Relaxed structures: MgRh2NiC

Biaxial strain was applied to MgRh2NiC in the (110) plane. Positive strain is tensile. The atoms and the rest of the lattice relaxed, so that the only stress is the imposed one.

MgRh2NiC (P4/mmm), relaxed in WC (GPAW):
{"group": "P4/mmm", "cell": {"a": 4.04, "c": 3.774}, "sites": [["C", "1d", 0.5, 0.5, 0.5], ["Mg", "1a", 0, 0, 0], ["Ni", "1c", 0.5, 0.5, 0], ["Rh", "2e", 0, 0.5, 0.5]]}

MgRh2NiC (P4/mmm), relaxed in OFR2 (VASP):
{"group": "P4/mmm", "cell": {"a": 4.033, "c": 3.767}, "sites": [["C", "1d", 0.5, 0.5, 0.5], ["Mg", "1a", 0, 0, 0], ["Ni", "1c", 0.5, 0.5, 0], ["Rh", "2e", 0, 0.5, 0.5]]}

MgRh2NiC (P4/mmm), relaxed in LDA (SIESTA):
{"group": "P4/mmm", "cell": {"a": 4.006, "c": 3.735}, "sites": [["C", "1d", 0.5, 0.5, 0.5], ["Mg", "1a", 0, 0, 0], ["Ni", "1c", 0.5, 0.5, 0], ["Rh", "2e", 0, 0.5, 0.5]]}

MgRh2NiC (P4/mmm), -0.8% biaxial strain in the (110) plane, relaxed in r2SCAN (our DFT code):
{"group": "Cmmm", "cell": {"a": 5.674, "b": 5.758, "c": 3.733}, "sites": [["C", "2c", 0, 0.5, 0.5], ["Mg", "2a", 0, 0, 0], ["Ni", "2b", 0, 0.5, 0], ["Rh", "4f", 0.25, 0.25, 0.5]]}

MgRh2NiC (P4/mmm), -0.8% biaxial strain in the (110) plane, relaxed in PBEsol (our DFT code):
{"group": "Cmmm", "cell": {"a": 5.639, "b": 5.722, "c": 3.734}, "sites": [["C", "2c", 0, 0.5, 0.5], ["Mg", "2a", 0, 0, 0], ["Ni", "2b", 0, 0.5, 0], ["Rh", "4f", 0.25, 0.25, 0.5]]}

MgRh2NiC (P4/mmm), -0.8% biaxial strain in the (110) plane, relaxed in WC (GPAW):
{"group": "Cmmm", "cell": {"a": 5.667, "b": 5.751, "c": 3.744}, "sites": [["C", "2c", 0, 0.5, 0.5], ["Mg", "2a", 0, 0, 0], ["Ni", "2b", 0, 0.5, 0], ["Rh", "4f", 0.25, 0.25, 0.5]]}

MgRh2NiC (P4/mmm), -0.8% biaxial strain in the (110) plane, relaxed in OFR2 (VASP):
{"group": "Cmmm", "cell": {"a": 5.658, "b": 5.742, "c": 3.737}, "sites": [["C", "2c", 0, 0.5, 0.5], ["Mg", "2a", 0, 0, 0], ["Ni", "2b", 0, 0.5, 0], ["Rh", "4f", 0.25, 0.25, 0.5]]}

MgRh2NiC (P4/mmm), -0.8% biaxial strain in the (110) plane, relaxed in HISS (our DFT code):
{"group": "Cmmm", "cell": {"a": 5.608, "b": 5.687, "c": 3.729}, "sites": [["C", "2c", 0, 0.5, 0.5], ["Mg", "2a", 0, 0, 0], ["Ni", "2b", 0, 0.5, 0], ["Rh", "4f", 0.25, 0.25, 0.5]]}

MgRh2NiC (P4/mmm), -0.8% biaxial strain in the (110) plane, relaxed in HSE06 (our DFT code):
{"group": "Cmmm", "cell": {"a": 5.633, "b": 5.712, "c": 3.739}, "sites": [["C", "2c", 0, 0.5, 0.5], ["Mg", "2a", 0, 0, 0], ["Ni", "2b", 0, 0.5, 0], ["Rh", "4f", 0.25, 0.25, 0.5]]}

MgRh2NiC (P4/mmm), -0.8% biaxial strain in the (110) plane, relaxed in LDA (SIESTA):
{"group": "Cmmm", "cell": {"a": 5.62, "b": 5.704, "c": 3.705}, "sites": [["C", "2c", 0, 0.5, 0.5], ["Mg", "2a", 0, 0, 0], ["Ni", "2b", 0, 0.5, 0], ["Rh", "4f", 0.25, 0.25, 0.5]]}

MgRh2NiC (P4/mmm), -1.6% biaxial strain in the (110) plane, relaxed in r2SCAN (our DFT code):
{"group": "Cmmm", "cell": {"a": 5.628, "b": 5.798, "c": 3.703}, "sites": [["C", "2c", 0, 0.5, 0.5], ["Mg", "2a", 0, 0, 0], ["Ni", "2b", 0, 0.5, 0], ["Rh", "4f", 0.25, 0.25, 0.5]]}

MgRh2NiC (P4/mmm), -1.6% biaxial strain in the (110) plane, relaxed in PBEsol (our DFT code):
{"group": "Cmmm", "cell": {"a": 5.594, "b": 5.762, "c": 3.704}, "sites": [["C", "2c", 0, 0.5, 0.5], ["Mg", "2a", 0, 0, 0], ["Ni", "2b", 0, 0.5, 0], ["Rh", "4f", 0.25, 0.25, 0.5]]}

MgRh2NiC (P4/mmm), -1.6% biaxial strain in the (110) plane, relaxed in WC (GPAW):
{"group": "Cmmm", "cell": {"a": 5.621, "b": 5.792, "c": 3.714}, "sites": [["C", "2c", 0, 0.5, 0.5], ["Mg", "2a", 0, 0, 0], ["Ni", "2b", 0, 0.5, 0], ["Rh", "4f", 0.25, 0.25, 0.5]]}

MgRh2NiC (P4/mmm), -1.6% biaxial strain in the (110) plane, relaxed in OFR2 (VASP):
{"group": "Cmmm", "cell": {"a": 5.613, "b": 5.783, "c": 3.707}, "sites": [["C", "2c", 0, 0.5, 0.5], ["Mg", "2a", 0, 0, 0], ["Ni", "2b", 0, 0.5, 0], ["Rh", "4f", 0.25, 0.25, 0.5]]}

MgRh2NiC (P4/mmm), -1.6% biaxial strain in the (110) plane, relaxed in HISS (our DFT code):
{"group": "Cmmm", "cell": {"a": 5.563, "b": 5.722, "c": 3.699}, "sites": [["C", "2c", 0, 0.5, 0.5], ["Mg", "2a", 0, 0, 0], ["Ni", "2b", 0, 0.5, 0], ["Rh", "4f", 0.25, 0.25, 0.5]]}

MgRh2NiC (P4/mmm), -1.6% biaxial strain in the (110) plane, relaxed in HSE06 (our DFT code):
{"group": "Cmmm", "cell": {"a": 5.587, "b": 5.749, "c": 3.709}, "sites": [["C", "2c", 0, 0.5, 0.5], ["Mg", "2a", 0, 0, 0], ["Ni", "2b", 0, 0.5, 0], ["Rh", "4f", 0.25, 0.25, 0.5]]}

MgRh2NiC (P4/mmm), -1.6% biaxial strain in the (110) plane, relaxed in LDA (SIESTA):
{"group": "Cmmm", "cell": {"a": 5.574, "b": 5.744, "c": 3.676}, "sites": [["C", "2c", 0, 0.5, 0.5], ["Mg", "2a", 0, 0, 0], ["Ni", "2b", 0, 0.5, 0], ["Rh", "4f", 0.25, 0.25, 0.5]]}

MgRh2NiC (P4/mmm), -2.4% biaxial strain in the (110) plane, relaxed in r2SCAN (our DFT code):
{"group": "Cmmm", "cell": {"a": 5.583, "b": 5.841, "c": 3.673}, "sites": [["C", "2c", 0, 0.5, 0.5], ["Mg", "2a", 0, 0, 0], ["Ni", "2b", 0, 0.5, 0], ["Rh", "4f", 0.25, 0.25, 0.5]]}

MgRh2NiC (P4/mmm), -2.4% biaxial strain in the (110) plane, relaxed in PBEsol (our DFT code):
{"group": "Cmmm", "cell": {"a": 5.548, "b": 5.804, "c": 3.674}, "sites": [["C", "2c", 0, 0.5, 0.5], ["Mg", "2a", 0, 0, 0], ["Ni", "2b", 0, 0.5, 0], ["Rh", "4f", 0.25, 0.25, 0.5]]}

MgRh2NiC (P4/mmm), -2.4% biaxial strain in the (110) plane, relaxed in WC (GPAW):
{"group": "Cmmm", "cell": {"a": 5.576, "b": 5.836, "c": 3.684}, "sites": [["C", "2c", 0, 0.5, 0.5], ["Mg", "2a", 0, 0, 0], ["Ni", "2b", 0, 0.5, 0], ["Rh", "4f", 0.25, 0.25, 0.5]]}

MgRh2NiC (P4/mmm), -2.4% biaxial strain in the (110) plane, relaxed in OFR2 (VASP):
{"group": "Cmmm", "cell": {"a": 5.567, "b": 5.827, "c": 3.677}, "sites": [["C", "2c", 0, 0.5, 0.5], ["Mg", "2a", 0, 0, 0], ["Ni", "2b", 0, 0.5, 0], ["Rh", "4f", 0.25, 0.25, 0.5]]}

MgRh2NiC (P4/mmm), -2.4% biaxial strain in the (110) plane, relaxed in HISS (our DFT code):
{"group": "Cmmm", "cell": {"a": 5.518, "b": 5.76, "c": 3.669}, "sites": [["C", "2c", 0, 0.5, 0.5], ["Mg", "2a", 0, 0, 0], ["Ni", "2b", 0, 0.5, 0], ["Rh", "4f", 0.25, 0.25, 0.5]]}

MgRh2NiC (P4/mmm), -2.4% biaxial strain in the (110) plane, relaxed in HSE06 (our DFT code):
{"group": "Cmmm", "cell": {"a": 5.542, "b": 5.789, "c": 3.679}, "sites": [["C", "2c", 0, 0.5, 0.5], ["Mg", "2a", 0, 0, 0], ["Ni", "2b", 0, 0.5, 0], ["Rh", "4f", 0.25, 0.25, 0.5]]}

MgRh2NiC (P4/mmm), -2.4% biaxial strain in the (110) plane, relaxed in LDA (SIESTA):
{"group": "Cmmm", "cell": {"a": 5.529, "b": 5.788, "c": 3.646}, "sites": [["C", "2c", 0, 0.5, 0.5], ["Mg", "2a", 0, 0, 0], ["Ni", "2b", 0, 0.5, 0], ["Rh", "4f", 0.25, 0.25, 0.5]]}

MgRh2NiC (P4/mmm), -2.4% biaxial strain in the (110) plane, other dimensions held, relaxed in r2SCAN (our DFT code):
{"group": "Cmmm", "cell": {"a": 5.583, "b": 5.72, "c": 3.673}, "sites": [["C", "2c", 0, 0.5, 0.5], ["Mg", "2a", 0, 0, 0], ["Ni", "2b", 0, 0.5, 0], ["Rh", "4f", 0.25, 0.25, 0.5]]}

MgRh2NiC (P4/mmm), -2.4% biaxial strain in the (110) plane, other dimensions held, relaxed in PBEsol (our DFT code):
{"group": "Cmmm", "cell": {"a": 5.548, "b": 5.685, "c": 3.674}, "sites": [["C", "2c", 0, 0.5, 0.5], ["Mg", "2a", 0, 0, 0], ["Ni", "2b", 0, 0.5, 0], ["Rh", "4f", 0.25, 0.25, 0.5]]}

MgRh2NiC (P4/mmm), -2.4% biaxial strain in the (110) plane, other dimensions held, relaxed in WC (GPAW):
{"group": "Cmmm", "cell": {"a": 5.576, "b": 5.713, "c": 3.684}, "sites": [["C", "2c", 0, 0.5, 0.5], ["Mg", "2a", 0, 0, 0], ["Ni", "2b", 0, 0.5, 0], ["Rh", "4f", 0.25, 0.25, 0.5]]}

MgRh2NiC (P4/mmm), -2.4% biaxial strain in the (110) plane, other dimensions held, relaxed in OFR2 (VASP):
{"group": "Cmmm", "cell": {"a": 5.567, "b": 5.704, "c": 3.677}, "sites": [["C", "2c", 0, 0.5, 0.5], ["Mg", "2a", 0, 0, 0], ["Ni", "2b", 0, 0.5, 0], ["Rh", "4f", 0.25, 0.25, 0.5]]}

MgRh2NiC (P4/mmm), -2.4% biaxial strain in the (110) plane, other dimensions held, relaxed in HISS (our DFT code):
{"group": "Cmmm", "cell": {"a": 5.518, "b": 5.654, "c": 3.669}, "sites": [["C", "2c", 0, 0.5, 0.5], ["Mg", "2a", 0, 0, 0], ["Ni", "2b", 0, 0.5, 0], ["Rh", "4f", 0.25, 0.25, 0.5]]}

MgRh2NiC (P4/mmm), -2.4% biaxial strain in the (110) plane, other dimensions held, relaxed in HSE06 (our DFT code):
{"group": "Cmmm", "cell": {"a": 5.542, "b": 5.678, "c": 3.679}, "sites": [["C", "2c", 0, 0.5, 0.5], ["Mg", "2a", 0, 0, 0], ["Ni", "2b", 0, 0.5, 0], ["Rh", "4f", 0.25, 0.25, 0.5]]}

MgRh2NiC (P4/mmm), -2.4% biaxial strain in the (110) plane, other dimensions held, relaxed in LDA (SIESTA):
{"group": "Cmmm", "cell": {"a": 5.529, "b": 5.665, "c": 3.646}, "sites": [["C", "2c", 0, 0.5, 0.5], ["Mg", "2a", 0, 0, 0], ["Ni", "2b", 0, 0.5, 0], ["Rh", "4f", 0.25, 0.25, 0.5]]}
